Crystal record: CaCuSi2 (P63/mmc)

CaCuSi2 was built from CaNiSi2 (P63/mmc) by replacing Ni by Cu.

We optimised the atoms and lattice with plane-wave r2SCAN, keeping the symmetry. For comparison we relaxed it with PBEsol and the machine-learned potential MACE-MPA-0.

Computing times, on virtual CPUs of a shared AMD EPYC server
Method | k-points | One run
r2SCAN | 11×11×4 | 36 s on 1 CPU
PBEsol | 11×11×4 | 33 s on 1 CPU
r2SCAN+rVV10 | 11×11×4 | 25 s on 1 CPU
HSE06 | 9×9×3 | 33 s on 4 CPUs
MACE-MPA-0 | n/a | under 1 s on 1 CPU
One run is the wall time to compute the 8-atom cell from scratch, at fixed geometry with those k-points, plus any analysis of its bands, orbitals and charges, which differs between methods.

The resistivity is only the part that phonons cause in a perfect, ordered crystal, by the Boltzmann equation with harmonic phonons and no thermal expansion. In tests, half of 74 compounds measured 1.1 to 2 times r2SCAN's value, or 1.2 to 2.1 times PBEsol's, in part from their defects. A quarter measured more, carbides often several times as much, and a few about a third less than was computed. The mean over directions is the inverse of the mean conductivity, and is near a polycrystal's value.

The crystal is hexagonal (P63/mmc). Its primitive cell in extended XYZ format, in Å:
8
Lattice="3.9004 0 0 -1.9502 3.3779 0 0 0 11.1172" pbc="T T T"
Si 0 2.252 6.314
Si 1.95 1.126 4.803
Si 1.95 1.126 0.756
Si 0 2.252 10.362
Ca 0 2.252 2.779
Ca 1.95 1.126 8.338
Cu 0 0 0
Cu 0 0 5.559

Property | Method and value
Formation energy (eV/atom) | r2SCAN gives −0.275, PBEsol gives −0.314, MACE-MPA-0 gives −0.257
Volume per atom (Å³) | r2SCAN gives 18.31, PBEsol gives 17.88, MACE-MPA-0 gives 18.21
Resistivity from phonons at 300 K (mean over directions), in μΩ cm | r2SCAN gives 21.9, PBEsol gives 20.8
Bulk modulus (GPa) | PBEsol gives 76, MACE-MPA-0 gives 72

It has no band gap in r2SCAN. It has none in HSE06 either.

At 0 K, r2SCAN finds no imaginary vibration in a supercell of 256 atoms, though MACE-MPA-0 finds it unstable, with imaginary vibration in a supercell of 32 atoms (down to 33i cm⁻¹).